Relaxed structures: VW4CN4

One point defect at a time was put into VW4CN4: N-on-C antisite; W-on-V antisite; W vacancy (site 4 of 4). The perfect cell has 40 atoms. Its lattice was held, and the atoms relaxed.

A neutral N-on-C antisite in VW4CN4 (P3m1), 40-atom cell, relaxed in r2SCAN (doubtful: the cells may differ in a second way, such as a distortion that only some of them made, so their differences needn't come from the stated change):
{"group": "P3m1", "cell": {"a": 5.711, "c": 14.046}, "sites": [["C", "3d", 0.5004, 0.0009, 0.6052], ["N", "1a", 0, 0, 0.1878], ["N", "1a", 0, 0, 0.409], ["N", "1a", 0, 0, 0.6072], ["N", "1a", 0, 0, 0.8047], ["N", "1a", 0, 0, 0.9925], ["N", "3d", 0.0013, 0.5007, 0.8049], ["N", "3d", 0.0017, 0.5009, 0.193], ["N", "3d", 0.0034, 0.5017, 0.4023], ["N", "3d", 0.5001, 0.0001, 0.9937], ["V", "1c", "2/3", "1/3", 0.8998], ["V", "3d", 0.1665, 0.3331, 0.8995], ["W", "1c", "2/3", "1/3", 0.0934], ["W", "1c", "2/3", "1/3", 0.2969], ["W", "1c", "2/3", "1/3", 0.5032], ["W", "1c", "2/3", "1/3", 0.7053], ["W", "3d", 0.1564, 0.3129, 0.2989], ["W", "3d", 0.1663, 0.3325, 0.0922], ["W", "3d", 0.1672, 0.3344, 0.7058], ["W", "3d", 0.1681, 0.3362, 0.5046]]}

A neutral N-on-C antisite in VW4CN4 (P3m1), 40-atom cell, relaxed in PBEsol:
{"group": "P3m1", "cell": {"a": 5.685, "c": 13.988}, "sites": [["C", "3d", 0.5003, 0.0005, 0.605], ["N", "1a", 0, 0, 0.1933], ["N", "1a", 0, 0, 0.403], ["N", "1a", 0, 0, 0.6066], ["N", "1a", 0, 0, 0.8054], ["N", "1a", 0, 0, 0.9929], ["N", "3d", 0.0002, 0.5001, 0.194], ["N", "3d", 0.0016, 0.5008, 0.8054], ["N", "3d", 0.0019, 0.501, 0.4016], ["N", "3d", 0.5, 0, 0.9931], ["V", "1c", "2/3", "1/3", 0.9], ["V", "3d", 0.1667, 0.3334, 0.8999], ["W", "1c", "2/3", "1/3", 0.0932], ["W", "1c", "2/3", "1/3", 0.2978], ["W", "1c", "2/3", "1/3", 0.5036], ["W", "1c", "2/3", "1/3", 0.7056], ["W", "3d", 0.1659, 0.3318, 0.2982], ["W", "3d", 0.1666, 0.3331, 0.0932], ["W", "3d", 0.167, 0.3339, 0.7057], ["W", "3d", 0.1674, 0.3347, 0.5035]]}

A neutral W-on-V antisite in VW4CN4 (P3m1), 40-atom cell, relaxed in r2SCAN (doubtful: the cells may differ in a second way, such as a distortion that only some of them made, so their differences needn't come from the stated change):
{"group": "P3m1", "cell": {"a": 5.711, "c": 14.046}, "sites": [["C", "1a", 0, 0, 0.6046], ["C", "3d", 0.0002, 0.5001, 0.604], ["N", "1a", 0, 0, 0.1898], ["N", "1a", 0, 0, 0.4068], ["N", "1a", 0, 0, 0.8036], ["N", "1a", 0, 0, 0.9937], ["N", "3d", 0.0012, 0.5006, 0.4019], ["N", "3d", 0.0015, 0.5008, 0.8041], ["N", "3d", 0.0025, 0.5013, 0.1955], ["N", "3d", 0.0027, 0.5014, 0.9946], ["V", "3d", 0.1659, 0.3319, 0.8996], ["W", "1c", "2/3", "1/3", 0.0975], ["W", "1c", "2/3", "1/3", 0.299], ["W", "1c", "2/3", "1/3", 0.5028], ["W", "1c", "2/3", "1/3", 0.7023], ["W", "1c", "2/3", "1/3", 0.8999], ["W", "3d", 0.1576, 0.3151, 0.2988], ["W", "3d", 0.1656, 0.3311, 0.0934], ["W", "3d", 0.1662, 0.3324, 0.7043], ["W", "3d", 0.1666, 0.3332, 0.504]]}

A neutral W-on-V antisite in VW4CN4 (P3m1), 40-atom cell, relaxed in PBEsol:
{"group": "P3m1", "cell": {"a": 5.685, "c": 13.988}, "sites": [["C", "1a", 0, 0, 0.6039], ["C", "3d", 0.0005, 0.5002, 0.6037], ["N", "1a", 0, 0, 0.1956], ["N", "1a", 0, 0, 0.4019], ["N", "1a", 0, 0, 0.8041], ["N", "1a", 0, 0, 0.994], ["N", "3d", 0.001, 0.5005, 0.1962], ["N", "3d", 0.0023, 0.5012, 0.8042], ["N", "3d", 0.0037, 0.5018, 0.9941], ["N", "3d", 0.5, 0.0001, 0.4016], ["V", "3d", 0.166, 0.332, 0.8999], ["W", "1c", "2/3", "1/3", 0.0971], ["W", "1c", "2/3", "1/3", 0.2992], ["W", "1c", "2/3", "1/3", 0.5029], ["W", "1c", "2/3", "1/3", 0.7026], ["W", "1c", "2/3", "1/3", 0.9], ["W", "3d", 0.1658, 0.3315, 0.0943], ["W", "3d", 0.1659, 0.3318, 0.2985], ["W", "3d", 0.1662, 0.3324, 0.7043], ["W", "3d", 0.1665, 0.3331, 0.5029]]}

A neutral W vacancy (site 4 of 4) in VW4CN4 (P3m1), 40-atom cell, relaxed in r2SCAN:
{"group": "P3m1", "cell": {"a": 5.711, "c": 14.046}, "sites": [["C", "1a", 0, 0, 0.6032], ["C", "3d", 0.5001, 0.0002, 0.6032], ["N", "1a", 0, 0, 0.1924], ["N", "1a", 0, 0, 0.3985], ["N", "1a", 0, 0, 0.8046], ["N", "1a", 0, 0, 0.9984], ["N", "3d", 0.0033, 0.5017, 0.1995], ["N", "3d", 0.0081, 0.504, 0.9931], ["N", "3d", 0.5, 0.0001, 0.8049], ["N", "3d", 0.5004, 0.0008, 0.3997], ["V", "1c", "2/3", "1/3", 0.9079], ["V", "3d", 0.1708, 0.3416, 0.9014], ["W", "1c", "2/3", "1/3", 0.2901], ["W", "1c", "2/3", "1/3", 0.5015], ["W", "1c", "2/3", "1/3", 0.7059], ["W", "3d", 0.1666, 0.3332, 0.0937], ["W", "3d", 0.1669, 0.3338, 0.7052], ["W", "3d", 0.1674, 0.3349, 0.503], ["W", "3d", 0.1694, 0.3387, 0.2976]]}

A neutral W vacancy (site 4 of 4) in VW4CN4 (P3m1), 40-atom cell, relaxed in PBEsol:
{"group": "P3m1", "cell": {"a": 5.685, "c": 13.988}, "sites": [["C", "1a", 0, 0, 0.6034], ["C", "3d", 0.5001, 0.0003, 0.6035], ["N", "1a", 0, 0, 0.1921], ["N", "1a", 0, 0, 0.3985], ["N", "1a", 0, 0, 0.8054], ["N", "1a", 0, 0, 0.998], ["N", "3d", 0.0024, 0.5012, 0.1986], ["N", "3d", 0.0076, 0.5038, 0.993], ["N", "3d", 0.5001, 0.0002, 0.8058], ["N", "3d", 0.5004, 0.0007, 0.3995], ["V", "1c", "2/3", "1/3", 0.9076], ["V", "3d", 0.1705, 0.341, 0.9014], ["W", "1c", "2/3", "1/3", 0.2901], ["W", "1c", "2/3", "1/3", 0.5012], ["W", "1c", "2/3", "1/3", 0.7062], ["W", "3d", 0.1669, 0.3337, 0.7056], ["W", "3d", 0.167, 0.3341, 0.0937], ["W", "3d", 0.1674, 0.3347, 0.5028], ["W", "3d", 0.169, 0.338, 0.2975]]}
